Relaxed structures: Cr3NbHf2N6

In Cr3NbHf2N6, every Cr atom was replaced by Si or V. Each began in the structure of Cr3NbHf2N6, and the atoms and the lattice relaxed within its symmetry.

Cr3NbHf2N6 (P3m1), spin-polarized, relaxed in r2SCAN (VASP):
{"group": "P3m1", "cell": {"a": 3.093, "c": 14.753}, "sites": [["Cr", "1a", 0, 0, 0.3315], ["Cr", "1c", "2/3", "1/3", 0.1736], ["Cr", "1c", "2/3", "1/3", 0.6636], ["Hf", "1b", "1/3", "2/3", 0.0051], ["Hf", "1b", "1/3", "2/3", 0.4967], ["N", "1a", 0, 0, 0.0929], ["N", "1a", 0, 0, 0.5838], ["N", "1b", "1/3", "2/3", 0.2524], ["N", "1b", "1/3", "2/3", 0.7381], ["N", "1c", "2/3", "1/3", 0.4111], ["N", "1c", "2/3", "1/3", 0.9197], ["Nb", "1a", 0, 0, 0.8313]]}

Si3NbHf2N6 (P3m1), relaxed in PBEsol (VASP):
{"group": "P3m1", "cell": {"a": 2.858, "c": 16.103}, "sites": [["Hf", "1b", "1/3", "2/3", 0.0074], ["Hf", "1b", "1/3", "2/3", 0.4954], ["N", "1a", 0, 0, 0.1206], ["N", "1a", 0, 0, 0.5993], ["N", "1b", "1/3", "2/3", 0.2533], ["N", "1b", "1/3", "2/3", 0.7252], ["N", "1c", "2/3", "1/3", 0.3843], ["N", "1c", "2/3", "1/3", 0.9168], ["Nb", "1a", 0, 0, 0.8313], ["Si", "1a", 0, 0, 0.3284], ["Si", "1c", "2/3", "1/3", 0.1748], ["Si", "1c", "2/3", "1/3", 0.6633]]}

V3NbHf2N6 (P3m1), unstable to distortion according to a learned potential, relaxed in PBEsol (VASP):
{"group": "P3m1", "cell": {"a": 3.06, "c": 14.522}, "sites": [["Hf", "1b", "1/3", "2/3", 0.0068], ["Hf", "1b", "1/3", "2/3", 0.4972], ["N", "1a", 0, 0, 0.0973], ["N", "1a", 0, 0, 0.5847], ["N", "1b", "1/3", "2/3", 0.252], ["N", "1b", "1/3", "2/3", 0.7408], ["N", "1c", "2/3", "1/3", 0.4067], ["N", "1c", "2/3", "1/3", 0.9196], ["Nb", "1a", 0, 0, 0.8308], ["V", "1a", 0, 0, 0.3207], ["V", "1c", "2/3", "1/3", 0.1828], ["V", "1c", "2/3", "1/3", 0.6606]]}

V3NbHf2N6 (P3m1), held on the lattice of Cr3NbHf2N6, relaxed in r2SCAN (VASP):
{"group": "P3m1", "cell": {"a": 3.092, "c": 14.755}, "sites": [["Hf", "1b", "1/3", "2/3", 0.0068], ["Hf", "1b", "1/3", "2/3", 0.497], ["N", "1a", 0, 0, 0.0943], ["N", "1a", 0, 0, 0.5824], ["N", "1b", "1/3", "2/3", 0.2519], ["N", "1b", "1/3", "2/3", 0.7413], ["N", "1c", "2/3", "1/3", 0.4092], ["N", "1c", "2/3", "1/3", 0.9218], ["Nb", "1a", 0, 0, 0.8313], ["V", "1a", 0, 0, 0.3178], ["V", "1c", "2/3", "1/3", 0.1859], ["V", "1c", "2/3", "1/3", 0.6603]]}

V3NbHf2N6 (P3m1), held on the lattice of Cr3NbHf2N6, relaxed in PBEsol (VASP):
{"group": "P3m1", "cell": {"a": 3.075, "c": 14.375}, "sites": [["Hf", "1b", "1/3", "2/3", 0.0067], ["Hf", "1b", "1/3", "2/3", 0.4973], ["N", "1a", 0, 0, 0.097], ["N", "1a", 0, 0, 0.5846], ["N", "1b", "1/3", "2/3", 0.252], ["N", "1b", "1/3", "2/3", 0.741], ["N", "1c", "2/3", "1/3", 0.4069], ["N", "1c", "2/3", "1/3", 0.9196], ["Nb", "1a", 0, 0, 0.8308], ["V", "1a", 0, 0, 0.3199], ["V", "1c", "2/3", "1/3", 0.1836], ["V", "1c", "2/3", "1/3", 0.6606]]}
